YTaSi2 (Cmmm)

This crystal was modelled from ScVSi2 (Pmm2; itself made from TiSi by substitution) by replacing V by Nb, then replacing Nb by Ta, then replacing Sc by Y.

Method
The geometry is from PBE (GPAW, 500 eV cutoff) under symmetry constraints.

Computing times, on virtual CPUs of a shared server
Method | k-points | One run
PBE (GPAW) | 13×13×5 | 1.8 min on 2 CPUs
One run is the wall time to compute the 4-atom cell from scratch, at fixed geometry with those k-points, plus any analysis of its bands, orbitals and charges, which differs between methods.

A machine-learned potential finds that this structure, once disturbed, distorts and gains at least 285 meV per atom. The density of states is a broadened average over interpolated bands, and can be 20% or more from the value at the Fermi level itself. In a related crystal, the mean Fermi velocity still moved on a denser k-mesh. The Fermi velocity is from interpolated bands, which at times puts it 10 to 20% too low.

Structure
data_YTaSi2
_symmetry_space_group_name_H-M 'Cmmm'
_symmetry_Int_Tables_number 65
_cell_length_a 3.949
_cell_length_b 4.805
_cell_length_c 7.76
_cell_angle_alpha 90
_cell_angle_beta 90
_cell_angle_gamma 90
loop_
_atom_site_label
_atom_site_fract_x
_atom_site_fract_y
_atom_site_fract_z
Si1 0 0.5 0.2255
Y1 0 0 0.5
Ta1 0 0 0

Properties
Property | PBE
Formation energy (eV/atom) | −0.262
Volume per atom (Å³) | 18.40
Density of states at E_F (states/eV per atom) | 0.66
Mean Fermi velocity (10⁵ m/s) | 3.9

It has no band gap in PBE, and the states at the Fermi level are mainly Y d and Ta d. The machine-learned potential MACE-MPA-0 has no result, as it relaxes the crystal to another structure.